CaLa2Pt2 (P4/mbm)

The starting structure is a calculated one from the Open Quantum Materials Database.

How was it computed?
We optimised the atoms and lattice with plane-wave r2SCAN in our DFT code, keeping the symmetry. We then ran the hybrid HSE06 (our DFT code) on the result. For comparison we relaxed it with PBEsol (our DFT code) and the machine-learned potential MACE-MPA-0.

Computing times, on virtual CPUs of a shared AMD EPYC server
Method | k-points | One run
r2SCAN (our DFT code) | 4×4×7 | 69 s on 1 CPU
r2SCAN (VASP) | 4×4×7 | not given
PBEsol (our DFT code) | 4×4×7 | 49 s on 1 CPU
TASK (VASP) | 4×4×7 | not given
r2SCAN+SOC (our DFT code) | 4×4×7 | 81 s on 2 CPUs
HSE06 (our DFT code) | 4×4×7 | 55 s on 6 CPUs
MACE-MPA-0 | n/a | under 1 s on 1 CPU
One run is the wall time to compute the 10-atom cell from scratch, at fixed geometry with those k-points, plus any analysis of its bands, orbitals and charges, which differs between methods.

HSE06 tends to make a metal's bands too wide and its moments too large, so a GGA is often nearer to measurement. The density of states is a broadened average over interpolated bands, and can be 20% or more from the value at the Fermi level itself.

Where are the atoms?
{"space_group": "P4/mbm (No. 127)", "abc_angstrom": [8.04, 8.04, 4.107], "angles": [90, 90, 90], "sites": [["Ca", "2a", 0, 0, 0], ["La", "4h", 0.3406, 0.1594, 0.5], ["Pt", "4g", 0.1394, 0.3606, 0]]}

What does the calculation predict?
Property | Method and value
Formation energy (eV/atom) | r2SCAN gives −1.027, PBEsol gives −0.900, MACE-MPA-0 gives −0.987
Volume per atom (Å³) | r2SCAN gives 26.55, PBEsol gives 25.48, MACE-MPA-0 gives 26.67
Bulk modulus (GPa) | PBEsol gives 74, MACE-MPA-0 gives 63
Density of states at E_F (states/eV per atom) | r2SCAN gives 0.78, HSE06 gives 0.69, PBEsol gives 0.79
Shear modulus (GPa) | PBEsol gives 20, MACE-MPA-0 gives 20
Debye temperature from elasticity (K) | PBEsol gives 166, MACE-MPA-0 gives 167
Highest phonon at Γ (cm⁻¹) | PBEsol gives 193, MACE-MPA-0 gives 155

It has no band gap in r2SCAN. It has none in HSE06 either.

What is known of its stability?
At 0 K, PBEsol finds no imaginary vibration at the zone centre.